Relaxed structures: W

The outermost plane of W on both faces of a (111) film of W was replaced by Ti, Ag or Ta. The film has 8 atoms in its cell. They relaxed, at the in-plane lattice that an earlier step gave it.

A (111) film of W, about 7 Å thick, relaxed in PBEsol (VASP):
8
Lattice="4.4595 0 0 -2.2297 3.862 0 0 0 19.372" pbc="T T F"
W 0 2.575 6.742
W 2.23 1.287 7.468
W 0 0 8.17
W 0 2.575 9.259
W 2.23 1.287 10.113
W 0 0 11.202
W 0 2.575 11.904
W 2.23 1.287 12.63

A (111) film of W, about 7 Å thick, with Ti for the outermost W, relaxed in PBEsol (VASP):
8
Lattice="4.4595 0 0 -2.2297 3.862 0 0 0 18.8791" pbc="T T F"
Ti 0 2.575 6.362
W 2.23 1.287 7.295
W 0 0 7.983
W 0 2.575 9.009
W 2.23 1.287 9.87
W 0 0 10.896
W 0 2.575 11.584
Ti 2.23 1.287 12.517

A (111) film of W, about 7 Å thick, with Ag for the outermost W, relaxed in PBEsol (VASP):
8
Lattice="4.4595 0 0 -2.2297 3.862 0 0 0 18.8791" pbc="T T F"
Ag 0 2.575 6.205
W 2.23 1.287 7.391
W 0 0 8.074
W 0 2.575 8.974
W 2.23 1.287 9.905
W 0 0 10.805
W 0 2.575 11.488
Ag 2.23 1.287 12.674

A (111) film of W, about 7 Å thick, with Ta for the outermost W, relaxed in PBEsol (VASP):
8
Lattice="4.4595 0 0 -2.2297 3.862 0 0 0 18.8791" pbc="T T F"
Ta 0 2.575 6.372
W 2.23 1.287 7.253
W 0 0 7.942
W 0 2.575 9.02
W 2.23 1.287 9.859
W 0 0 10.937
W 0 2.575 11.626
Ta 2.23 1.287 12.507
